Relaxed structures: HfNbO4

A uniaxial stress strained HfNbO4 along [001]. Positive strain is tensile. The atoms and the rest of the lattice relaxed, so that the only stress is the imposed one.

HfNbO4 (P-4m2), +1.2% uniaxial strain along [001], relaxed in PBEsol (VASP):
{"group": "P-4m2", "cell": {"a": 3.538, "c": 5.098}, "sites": [["Hf", "1a", 0, 0, 0], ["Nb", "1c", 0.5, 0.5, 0.5], ["O", "2g", 0, 0.5, 0.3036], ["O", "2g", 0, 0.5, 0.7957]]}

HfNbO4 (P-4m2), +2.4% uniaxial strain along [001], relaxed in PBEsol (VASP):
{"group": "P-4m2", "cell": {"a": 3.533, "c": 5.159}, "sites": [["Hf", "1a", 0, 0, 0], ["Nb", "1c", 0.5, 0.5, 0.5], ["O", "2g", 0, 0.5, 0.3072], ["O", "2g", 0, 0.5, 0.7993]]}

HfNbO4 (P-4m2), +3.6% uniaxial strain along [001], relaxed in PBEsol (VASP):
{"group": "P-4m2", "cell": {"a": 3.528, "c": 5.219}, "sites": [["Hf", "1a", 0, 0, 0], ["Nb", "1c", 0.5, 0.5, 0.5], ["O", "2g", 0, 0.5, 0.3105], ["O", "2g", 0, 0.5, 0.8026]]}

HfNbO4 (P-4m2), +3.6% uniaxial strain along [001], other dimensions held, relaxed in PBEsol (VASP):
{"group": "P-4m2", "cell": {"a": 3.542, "c": 5.219}, "sites": [["Hf", "1a", 0, 0, 0], ["Nb", "1c", 0.5, 0.5, 0.5], ["O", "2g", 0, 0.5, 0.3118], ["O", "2g", 0, 0.5, 0.8039]]}
